MgCdIn4Te8 (F-43m)

This crystal was derived from MgCdIn4Se8 (F-43m; itself made from Lu2CdS4 by substitution) by replacing Se by Te.

How was it computed?
We optimised the atoms and lattice with plane-wave r2SCAN in VASP, keeping the symmetry. For comparison we relaxed it with PBE (VASP) and the machine-learned potential PET-OMAD-S.

Computing times, on virtual CPUs of a shared server
Method | k-points | One run
r2SCAN (VASP) | 5×5×5 | not given
r2SCAN (GPAW) | 5×5×5 | 16 min on 8 CPUs
PBE (VASP) | 5×5×5 | not given
rSCAN (GPAW) | 5×5×5 | 18 min on 8 CPUs
PET-OMAD-S | n/a | under 1 s on 1 CPU
One run is the wall time to compute the 14-atom cell from scratch, at fixed geometry with those k-points, plus any analysis of its bands, orbitals and charges, which differs between methods.

Spin-orbit coupling is left out of the properties listed below, though the crystal holds Te.

Where are the atoms?
The crystal is cubic (F-43m). Its primitive cell in POSCAR format:
MgCdIn4Te8
1.0
0 6.1546 6.1546
6.1546 0 6.1546
6.1546 6.1546 0
Mg Te Cd In
1 8 1 4
Direct
0.75 0.75 0.75
0.1335 0.5994 0.1335
0.6177 0.6177 0.1468
0.6177 0.6177 0.6177
0.1468 0.6177 0.6177
0.1335 0.1335 0.1335
0.5994 0.1335 0.1335
0.6177 0.1468 0.6177
0.1335 0.1335 0.5994
0 0 0
0.3754 0.3754 0.8737
0.3754 0.8737 0.3754
0.8737 0.3754 0.3754
0.3754 0.3754 0.3754

What is known of its stability?
At 0 K, PET-OMAD-S finds no imaginary vibration at the zone centre.

What does the calculation predict?
Property | r2SCAN | PBE | PET-OMAD-S
Band gap (eV) | 0.46 | 0.00 | n/a
Formation energy (eV/atom) | −0.485 | −0.341 | −0.314
Volume per atom (Å³) | 33.30 | 34.26 | 32.47
Bulk modulus (GPa) | n/a | n/a | 42

In r2SCAN the gap is indirect; the valence edge is mainly Te p; the conduction edge is mainly In s and Te s.